Tetragonal NaBa2Ta3O10 from first principles

NaBa2Ta3O10 was built from RbCa2Nb3O10 (P4/mmm) by replacing Rb by Na, then replacing Nb by Ta, then replacing Ca by Ba.

How was it computed?
PBE: plane-wave DFT, gave the structure
B3LYP: hybrid DFT, at the PBE geometry
SevenNet-l3i5+D3(BJ): machine-learned potential, relaxed for itself
r2SCAN: meta-GGA DFT, relaxed for itself

Computing times, on virtual CPUs of a shared Intel Xeon (Granite Rapids) server
Method | k-points | One run
PBE | 6×6×2 | 26 s on 1 CPU
r2SCAN | 6×6×2 | 42 s on 1 CPU
B3LYP | 4×4×1 | 65 s on 2 CPUs
SevenNet-l3i5+D3(BJ) | n/a | 1.2 s on 1 CPU
One run is the wall time to compute the 16-atom cell from scratch, at fixed geometry with those k-points, plus any analysis of its bands, orbitals and charges, which differs between methods.

A machine-learned potential finds that this structure, once disturbed, distorts and gains at least 49 meV per atom.

Where are the atoms?
The crystal is tetragonal, P4/mmm (No. 123), with a = 3.960 Å, c = 15.844 Å. Its sites are O 2g (0, 0, 0.4102), 4i (0, 1/2, 0.2715), 2f (0, 1/2, 0), 2g (0, 0, 0.1257); Ba 2h (1/2, 1/2, 0.1472); Na 1d (1/2, 1/2, 1/2); Ta 1a (0, 0, 0), 2g (0, 0, 0.2979). Na has 8 O at 3.14 Å.

What is known of its stability?
At 0 K, PBE finds it unstable against strain.

What does the calculation predict?
Band gap (eV): PBE gives 2.20, B3LYP gives 3.87, r2SCAN gives 2.58
Formation energy (eV/atom): PBE gives −2.834, SevenNet-l3i5+D3(BJ) gives −2.866, r2SCAN gives −3.089
Volume per atom (Å³): PBE gives 15.53, SevenNet-l3i5+D3(BJ) gives 15.36, r2SCAN gives 15.16
Harmonic-mean electron mass (m_e): PBE gives 0.425
Harmonic-mean hole mass (m_e): PBE gives 1.68
Highest TO phonon at Γ (cm⁻¹): PBE gives 913, SevenNet-l3i5+D3(BJ) gives 914

In PBE the gap is indirect; the valence edge is mainly O p; the conduction edge is mainly Ta d.